Relaxed structures: Si7C

In Si7C, one C atom in 4 was replaced by B or O. All runs used one cell of 32 atoms, in which the atoms and the lattice relaxed.

B substituting for C in Si7C (P-4m2), 1 in 4, relaxed in PBEsol (VASP):
{"group": "I-4m2", "cell": {"a": 7.277, "c": 21.051}, "sites": [["B", "2c", 0, 0.5, 0.25], ["C", "2d", 0, 0.5, 0.75], ["C", "4e", 0, 0, 0.2499], ["Si", "2a", 0, 0, 0], ["Si", "2b", 0, 0, 0.5], ["Si", "4f", 0, 0.5, 0.0037], ["Si", "8i", 0, 0.2414, 0.2032], ["Si", "8i", 0, 0.2474, 0.4302], ["Si", "8i", 0, 0.2513, 0.7035], ["Si", "8i", 0, 0.2552, 0.9344], ["Si", "16j", 0.2449, 0.2503, 0.8653]]}

B substituting for C in Si7C (P-4m2), 1 in 4, relaxed in r2SCAN (VASP):
{"group": "I-4m2", "cell": {"a": 7.295, "c": 21.061}, "sites": [["B", "2c", 0, 0.5, 0.25], ["C", "2d", 0, 0.5, 0.75], ["C", "4e", 0, 0, 0.2497], ["Si", "2a", 0, 0, 0], ["Si", "2b", 0, 0, 0.5], ["Si", "4f", 0, 0.5, 0.0031], ["Si", "8i", 0, 0.2416, 0.2024], ["Si", "8i", 0, 0.248, 0.4307], ["Si", "8i", 0, 0.2512, 0.7025], ["Si", "8i", 0, 0.2544, 0.9343], ["Si", "16j", 0.2456, 0.2501, 0.8658]]}

O substituting for C in Si7C (P-4m2), 1 in 4, relaxed in PBEsol (VASP):
32
Lattice="-0.2856 7.3661 0.0298 -7.3661 0.2856 -0.0298 3.5813 3.5813 10.264" pbc="T T T"
Si -1.971 1.963 0.011
Si -5.6 2.103 0.002
Si -2.111 5.592 0.02
Si -5.783 5.775 0.011
Si -0.093 1.999 1.409
Si -3.962 5.453 1.41
Si -0.262 5.737 1.417
Si -3.81 1.915 1.455
Si -0.363 3.872 2.727
Si -3.802 7.339 2.679
Si -0.109 7.551 2.899
Si -4.165 3.683 2.96
Si -2.171 3.84 4.153
Si -5.547 7.351 4.165
Si -2.042 7.461 4.171
Si 1.274 3.762 4.373
C -1.904 2 5.08
C -2.078 5.651 5.143
O -5.065 8.638 5.143
C 1.574 5.477 5.206
Si -0.188 2.299 5.913
Si -3.887 5.615 6.114
Si -0.266 5.744 6.133
Si -3.778 9.12 6.121
Si -0.11 7.738 7.325
Si -3.978 3.682 7.387
Si -0.299 3.936 7.559
Si -3.765 7.375 7.607
Si 1.659 7.383 8.831
Si 1.574 3.666 8.877
Si -2.164 3.835 8.869
Si -1.88 7.536 8.876

O substituting for C in Si7C (P-4m2), 1 in 4, relaxed in r2SCAN (VASP):
32
Lattice="-0.274 7.3878 0.0286 -7.3878 0.274 -0.0286 3.5964 3.5964 10.2859" pbc="T T T"
Si -1.969 1.961 0.011
Si -5.623 2.093 0.002
Si -2.101 5.614 0.019
Si -5.788 5.78 0.011
Si -3.819 1.929 1.443
Si -0.093 1.982 1.413
Si -3.957 5.506 1.404
Si -0.249 5.722 1.415
Si -0.339 3.862 2.732
Si -3.831 7.381 2.687
Si -4.141 3.716 2.937
Si -0.113 7.546 2.893
Si -2.16 3.845 4.142
Si -5.565 7.375 4.178
Si -2.048 7.472 4.155
Si 1.306 3.785 4.359
C -1.914 2.005 5.101
C 1.583 5.502 5.207
C -2.079 5.667 5.154
O -5.053 8.641 5.154
Si -0.197 2.282 5.949
Si -3.787 9.153 6.13
Si -3.884 5.636 6.153
Si -0.257 5.748 6.165
Si -3.957 3.701 7.415
Si -0.128 7.729 7.37
Si -0.274 3.927 7.575
Si -3.793 7.419 7.621
Si 1.607 3.681 8.895
Si -2.134 3.837 8.892
Si 1.659 7.408 8.865
Si -1.918 7.545 8.903
